Relaxed structures: Ti3AgTe6

Films of Ti3AgTe6 were cut with (10-10) or (11-20) faces. Each has the bulk's composition, and bare surfaces. Indices refer to the conventional cell of the ordered crystal (R-3). The in-plane lattice was held at the bulk's, and all atoms relaxed.

The (10-10) surface of Ti3AgTe6 (R-3), 7.6 Å film, relaxed in PBEsol:
40
Lattice="6.553 0 0 0 20.3494 0 0 0 18.8938" pbc="T T F"
Te 1.671 15.323 6.047
Te 5.7 18.001 6.016
Te 1.211 2.435 6.2
Te 4.933 11.353 6.34
Te 5.2 5.163 6.412
Te 0.904 8.718 6.563
Ti 3.73 16.623 6.981
Ag 3.294 13.402 7.113
Ti 3.211 3.682 7.201
Ti 2.876 10.211 7.433
Ti 0.485 16.915 8.081
Te 2.618 18.666 8.189
Ti 6.521 3.61 8.318
Ag 6.318 6.858 8.331
Te 4.464 1.725 8.368
Ti 6.089 10.008 8.58
Te 5.026 15.127 8.672
Te 1.514 11.913 8.866
Te 2.167 5.263 8.953
Te 3.866 8.372 8.989
Te 1.109 1.52 9.941
Te 5.963 18.76 9.905
Te 1.763 15.219 10.028
Te 4.803 12.006 10.222
Ti 3.74 17.125 10.314
Te 5.366 5.058 10.526
Ti 3.309 3.173 10.576
Ag 3.512 20.275 10.563
Te 0.659 8.466 10.704
Ti 2.791 10.217 10.813
Ti 0.401 16.921 11.461
Ti 0.065 3.101 11.693
Ag 6.536 13.731 11.781
Ti 6.099 10.51 11.913
Te 2.372 18.414 12.33
Te 4.629 1.62 12.482
Te 4.897 15.78 12.554
Te 2.065 4.348 12.694
Te 1.606 11.809 12.847
Te 4.129 9.131 12.878
